P5Br2 (R-3m)

P5Br2 was modelled from P5I2 (R-3m; itself made from Bi3Se4 by substitution) by replacing I by Br.

VASP relaxed the cell in PBE+D3(BJ), with PBE PAW potentials (P, Br), a 370 eV cutoff, Gaussian smearing of 0.1 eV.

Computing times, on virtual CPUs of a shared server
Method | k-points | One run
PBE+D3(BJ) (VASP) | 12×12×12 | 4 min on 2 CPUs
SCAN (VASP) | 12×12×12 | 3.9 min on 12 CPUs
One run is the wall time to compute the 7-atom cell from scratch, at fixed geometry with those k-points, plus any analysis of its bands, orbitals and charges, which differs between methods.

A machine-learned potential finds that this structure, once disturbed, distorts and gains at least 212 meV per atom. The density of states is a broadened average over interpolated bands, and can be 20% or more from the value at the Fermi level itself. The formation energy's elemental references include the Br2 molecule and orthorhombic P.

The crystal is trigonal (R-3m). Its primitive cell in extended XYZ format, in Å:
7
Lattice="-3.3697 0 0 1.6849 -2.9183 0 1.6849 0.9728 13.5313" pbc="T T T"
P 0 -1.946 7.703
P 0 0 5.829
P 0 0 0
P 1.685 -0.973 8.885
P -1.685 -0.973 4.646
Br 0 -1.946 1.942
Br 0 0 11.59

In PBE+D3(BJ) it is unstable against its elements.

Property | PBE+D3(BJ)
Formation energy (eV/atom) | 0.096
Volume per atom (Å³) | 19.01
Density of states at E_F (states/eV per atom) | 0.38

It has no band gap in PBE+D3(BJ), and the states at the Fermi level are mainly P p and Br p.